Computed properties of Au2AlGaSe4 (I-4)

This crystal was built from CuGaSe2 (I-42d) by making a 1 + 1 superlattice of Ga and Al (001) planes, then replacing Cu by Au.

VASP relaxed the cell in HSE06, with PBE PAW potentials (Al, Ga_d, Se, Au), a 520 eV cutoff, Gaussian smearing of 0.02 eV, 25% exact exchange screened at 0.2 1/Å, and energies, forces and stresses corrected to twice the k-points along each axis by r2SCAN's change. That geometry also served for PBEsol+SOC (GPAW). A copy was also relaxed with r2SCAN (VASP).

Computing times, on virtual CPUs of a shared Intel Xeon server
Method | k-points | One run
HSE06 (VASP) | 2×2×2 | not given
r2SCAN (VASP) | 5×5×5 | not given
PBEsol+SOC (GPAW) | 5×5×5 | 2.2 min on 2 CPUs
rSCAN (VASP) | 5×5×5 | not given
HLE17 (VASP) | 5×5×5 | not given
r2SCAN0 (VASP) | 3×3×3 | not given
One run is the wall time to compute the 8-atom cell from scratch, at fixed geometry with those k-points, plus any analysis of its bands, orbitals and charges, which differs between methods. Semilocal runs correct the energies, forces and stresses of HSE06 (VASP) for a coarse k-mesh, and a single run's time leaves them out.

A machine-learned potential finds that this structure, once disturbed, distorts and gains at least 54 meV per atom. Optical values are for the mean permittivity over polarisations, from direct transitions, broadened by 0.1 eV or more, and lack excitons, local fields and phonons. They have a k-mesh of their own (8×8×8), which can leave them a few per cent off. For HSE06 they come from its own bands, often on a coarser mesh. The onset of absorption is not the band gap. In tests on known crystals, it was typically 23% too low in PBEsol and 8% too low in r2SCAN, but 9% too high with the hybrid HSE06. The HSE06 k-mesh is coarse, which can put its gap about 0.1 eV off.

data_Au2AlGaSe4
_symmetry_space_group_name_H-M 'I-4'
_symmetry_Int_Tables_number 82
_cell_length_a 5.902
_cell_length_b 5.902
_cell_length_c 11.208
_cell_angle_alpha 90
_cell_angle_beta 90
_cell_angle_gamma 90
loop_
_atom_site_label
_atom_site_fract_x
_atom_site_fract_y
_atom_site_fract_z
Au1 0.5 0 0.25
Au2 0 0 0
Al1 0 0.5 0.25
Ga1 0 0 0.5
Se1 0.2484 0.2782 0.126

At 0 K, PBEsol in the program VASP finds a vibration that is very soft or unstable.

Band gap (eV): HSE06 gives 0.76, r2SCAN gives 0.13, PBEsol+SOC gives 0.00
Formation energy (eV/atom): HSE06 gives −0.519, r2SCAN gives −0.473
Volume per atom (Å³): HSE06 gives 24.40, r2SCAN gives 24.35
Onset of strong absorption (10 per μm), in eV: HSE06 gives 2.52, r2SCAN gives 1.85

In HSE06 the valence edge is mainly Se p and Au d; the conduction edge is mainly Se s and Au s. r2SCAN0 typically makes a semiconductor's gap 0.7 eV too wide. The hybrid r2SCAN0 in the program VASP disagrees on the band gap, giving 1.56 eV.